Relaxed structures: CaPt5

In CaPt5, every Ca atom was replaced by Sr or La. Each began in the structure of CaPt5, and the atoms and the lattice relaxed within its symmetry.

SrPt5 (P6/mmm), relaxed in PBEsol (GPAW):
{"group": "P6/mmm", "cell": {"a": 5.407, "c": 4.348}, "sites": [["Pt", "2c", "1/3", "2/3", 0], ["Pt", "3g", 0, 0.5, 0.5], ["Sr", "1a", 0, 0, 0]]}

SrPt5 (P6/mmm), held on the lattice of CaPt5, relaxed in PBEsol (GPAW):
{"group": "P6/mmm", "cell": {"a": 5.315, "c": 4.377}, "sites": [["Pt", "2c", "1/3", "2/3", 0], ["Pt", "3g", 0, 0.5, 0.5], ["Sr", "1a", 0, 0, 0]]}
